Relaxed structures: Sc3GaO

In Sc3GaO, one Ga atom in 6 was replaced by Al, In or Sn. All runs used one cell of 30 atoms, in which the atoms and the lattice relaxed.

Sc3GaO (P63/mmc), relaxed in r2SCAN+SOC:
{"group": "P6_3/mmc", "cell": {"a": 6.124, "c": 5.104}, "sites": [["Ga", "2d", "1/3", "2/3", 0.75], ["O", "2a", 0, 0, 0], ["Sc", "6h", 0.1686, 0.3373, 0.25]]}

Sc3GaO (P63/mmc), relaxed in HSE06:
{"group": "P6_3/mmc", "cell": {"a": 6.136, "c": 5.109}, "sites": [["Ga", "2d", "1/3", "2/3", 0.75], ["O", "2a", 0, 0, 0], ["Sc", "6h", 0.1687, 0.3375, 0.25]]}

Sc3GaO (P63/mmc), relaxed in HISS:
{"group": "P6_3/mmc", "cell": {"a": 6.121, "c": 5.12}, "sites": [["Ga", "2d", "1/3", "2/3", 0.75], ["O", "2a", 0, 0, 0], ["Sc", "6h", 0.1692, 0.3384, 0.25]]}

Al substituting for Ga in Sc3GaO (P63/mmc), 1 in 6, relaxed in r2SCAN:
{"group": "R32", "cell": {"a": 10.633, "c": 15.317}, "sites": [["Al", "3b", 0, 0, 0.5], ["Ga", "6c", 0, 0, 0.1666], ["Ga", "9d", 0, 0.3334, 0], ["O", "18f", 0.0006, 0.6659, 0.5834], ["Sc", "9d", 0, 0.8355, 0], ["Sc", "9e", 0, 0.4979, 0.5], ["Sc", "18f", 0.0007, 0.4988, 0.8338], ["Sc", "18f", 0.001, 0.8355, 0.6663]]}

Al substituting for Ga in Sc3GaO (P63/mmc), 1 in 6, relaxed in PBEsol:
{"group": "R32", "cell": {"a": 10.545, "c": 15.174}, "sites": [["Al", "3a", 0, 0, 0], ["Ga", "6c", 0, 0, 0.3334], ["Ga", "9e", 0, 0.3334, 0.5], ["O", "18f", 0.0005, 0.6678, 0.4167], ["Sc", "9d", 0, 0.4982, 0], ["Sc", "9e", 0, 0.8352, 0.5], ["Sc", "18f", 0.0008, 0.835, 0.1665], ["Sc", "18f", 0.0009, 0.4992, 0.3337]]}

Al substituting for Ga in Sc3GaO (P63/mmc), 1 in 6, relaxed in r2SCAN+SOC:
{"group": "R32", "cell": {"a": 10.632, "c": 15.324}, "sites": [["Al", "3a", 0, 0, 0], ["Ga", "6c", 0, 0, 0.3334], ["Ga", "9e", 0, 0.3335, 0.5], ["O", "18f", 0.0007, 0.6659, 0.0834], ["Sc", "9d", 0, 0.4979, 0], ["Sc", "9e", 0, 0.8355, 0.5], ["Sc", "18f", 0.0006, 0.4989, 0.3338], ["Sc", "18f", 0.0012, 0.8355, 0.1663]]}

Al substituting for Ga in Sc3GaO (P63/mmc), 1 in 6, relaxed in HSE06:
{"group": "R32", "cell": {"a": 10.651, "c": 15.33}, "sites": [["Al", "3a", 0, 0, 0], ["Ga", "6c", 0, 0, 0.3336], ["Ga", "9e", 0, 0.3335, 0.5], ["O", "18f", 0.0006, 0.6659, 0.0834], ["Sc", "9d", 0, 0.4979, 0], ["Sc", "9e", 0, 0.8355, 0.5], ["Sc", "18f", 0.0007, 0.4987, 0.3339], ["Sc", "18f", 0.0011, 0.8357, 0.1661]]}

Al substituting for Ga in Sc3GaO (P63/mmc), 1 in 6, relaxed in HISS:
{"group": "R32", "cell": {"a": 10.627, "c": 15.356}, "sites": [["Al", "3a", 0, 0, 0], ["Ga", "6c", 0, 0, 0.3338], ["Ga", "9e", 0, 0.3336, 0.5], ["O", "18f", 0.0004, 0.6656, 0.0834], ["Sc", "9d", 0, 0.4976, 0], ["Sc", "9e", 0, 0.8362, 0.5], ["Sc", "18f", 0.001, 0.4984, 0.3338], ["Sc", "18f", 0.0012, 0.8361, 0.1658]]}

In substituting for Ga in Sc3GaO (P63/mmc), 1 in 6, relaxed in r2SCAN:
{"group": "R32", "cell": {"a": 10.655, "c": 15.377}, "sites": [["Ga", "6c", 0, 0, 0.1666], ["Ga", "9d", 0, 0.3335, 0], ["In", "3b", 0, 0, 0.5], ["O", "18f", 0, 0.6674, 0.9167], ["Sc", "9d", 0, 0.8358, 0], ["Sc", "9e", 0, 0.498, 0.5], ["Sc", "18f", 0.0009, 0.8344, 0.6678], ["Sc", "18f", 0.0042, 0.5006, 0.8334]]}

In substituting for Ga in Sc3GaO (P63/mmc), 1 in 6, relaxed in PBEsol:
{"group": "R32", "cell": {"a": 10.566, "c": 15.224}, "sites": [["Ga", "6c", 0, 0, 0.3335], ["Ga", "9e", 0, 0.3335, 0.5], ["In", "3a", 0, 0, 0], ["O", "18f", 0.0002, 0.6675, 0.5834], ["Sc", "9d", 0, 0.4984, 0], ["Sc", "9e", 0, 0.8354, 0.5], ["Sc", "18f", 0.0009, 0.8341, 0.1679], ["Sc", "18f", 0.0041, 0.5008, 0.3334]]}

In substituting for Ga in Sc3GaO (P63/mmc), 1 in 6, relaxed in r2SCAN+SOC:
{"group": "R32", "cell": {"a": 10.654, "c": 15.382}, "sites": [["Ga", "6c", 0, 0, 0.3334], ["Ga", "9e", 0, 0.3335, 0.5], ["In", "3a", 0, 0, 0], ["O", "18f", 0.0001, 0.6674, 0.4167], ["Sc", "9d", 0, 0.4981, 0], ["Sc", "9e", 0, 0.8357, 0.5], ["Sc", "18f", 0.0008, 0.8342, 0.1678], ["Sc", "18f", 0.0042, 0.5007, 0.3333]]}

In substituting for Ga in Sc3GaO (P63/mmc), 1 in 6, relaxed in HSE06:
{"group": "R32", "cell": {"a": 10.671, "c": 15.399}, "sites": [["Ga", "6c", 0, 0, 0.1666], ["Ga", "9d", 0, 0.3335, 0], ["In", "3b", 0, 0, 0.5], ["O", "18f", 0.0002, 0.6673, 0.9167], ["Sc", "9d", 0, 0.8361, 0], ["Sc", "9e", 0, 0.4981, 0.5], ["Sc", "18f", 0.0002, 0.8342, 0.6679], ["Sc", "18f", 0.004, 0.5005, 0.8331]]}

In substituting for Ga in Sc3GaO (P63/mmc), 1 in 6, relaxed in HISS:
{"group": "R32", "cell": {"a": 10.643, "c": 15.439}, "sites": [["Ga", "6c", 0, 0, 0.1667], ["Ga", "9d", 0, 0.3334, 0], ["In", "3b", 0, 0, 0.5], ["O", "18f", 0.0002, 0.6675, 0.9167], ["Sc", "9d", 0, 0.8364, 0], ["Sc", "9e", 0, 0.4976, 0.5], ["Sc", "18f", 0.0002, 0.8348, 0.6679], ["Sc", "18f", 0.0041, 0.5001, 0.8332]]}

Sn substituting for Ga in Sc3GaO (P63/mmc), 1 in 6, relaxed in r2SCAN:
{"group": "R32", "cell": {"a": 10.655, "c": 15.351}, "sites": [["Ga", "6c", 0, 0, 0.1664], ["Ga", "9d", 0, 0.3335, 0], ["O", "18f", 0, 0.6677, 0.9167], ["Sc", "9d", 0, 0.8357, 0], ["Sc", "9e", 0, 0.4978, 0.5], ["Sc", "18f", 0.0014, 0.835, 0.6677], ["Sc", "18f", 0.0045, 0.5007, 0.8337], ["Sn", "3b", 0, 0, 0.5]]}

Sn substituting for Ga in Sc3GaO (P63/mmc), 1 in 6, relaxed in PBEsol:
{"group": "R32", "cell": {"a": 10.571, "c": 15.19}, "sites": [["Ga", "6c", 0, 0, 0.1665], ["Ga", "9d", 0, 0.3334, 0], ["O", "18f", 0, 0.6677, 0.0833], ["Sc", "9d", 0, 0.8353, 0], ["Sc", "9e", 0, 0.4982, 0.5], ["Sc", "18f", 0.0014, 0.8346, 0.6676], ["Sc", "18f", 0.0041, 0.5009, 0.8337], ["Sn", "3b", 0, 0, 0.5]]}

Sn substituting for Ga in Sc3GaO (P63/mmc), 1 in 6, relaxed in r2SCAN+SOC:
{"group": "R32", "cell": {"a": 10.653, "c": 15.357}, "sites": [["Ga", "6c", 0, 0, 0.3336], ["Ga", "9e", 0, 0.3335, 0.5], ["O", "18f", 0, 0.6676, 0.5833], ["Sc", "9d", 0, 0.4979, 0], ["Sc", "9e", 0, 0.8356, 0.5], ["Sc", "18f", 0.0016, 0.835, 0.1677], ["Sc", "18f", 0.0045, 0.5008, 0.3337], ["Sn", "3a", 0, 0, 0]]}

Sn substituting for Ga in Sc3GaO (P63/mmc), 1 in 6, relaxed in HSE06:
{"group": "R32", "cell": {"a": 10.667, "c": 15.375}, "sites": [["Ga", "6c", 0, 0, 0.3337], ["Ga", "9e", 0, 0.3336, 0.5], ["O", "18f", 0.0005, 0.6683, 0.5832], ["Sc", "9d", 0, 0.4977, 0], ["Sc", "9e", 0, 0.8354, 0.5], ["Sc", "18f", 0.0017, 0.8357, 0.1677], ["Sc", "18f", 0.0039, 0.5006, 0.3342], ["Sn", "3a", 0, 0, 0]]}

Sn substituting for Ga in Sc3GaO (P63/mmc), 1 in 6, relaxed in HISS:
{"group": "R32", "cell": {"a": 10.634, "c": 15.409}, "sites": [["Ga", "6c", 0, 0, 0.3338], ["Ga", "9e", 0, 0.3335, 0.5], ["O", "18f", 0.0007, 0.6686, 0.5833], ["Sc", "9d", 0, 0.497, 0], ["Sc", "9e", 0, 0.8357, 0.5], ["Sc", "18f", 0.0019, 0.8365, 0.1678], ["Sc", "18f", 0.004, 0.5001, 0.3344], ["Sn", "3a", 0, 0, 0]]}
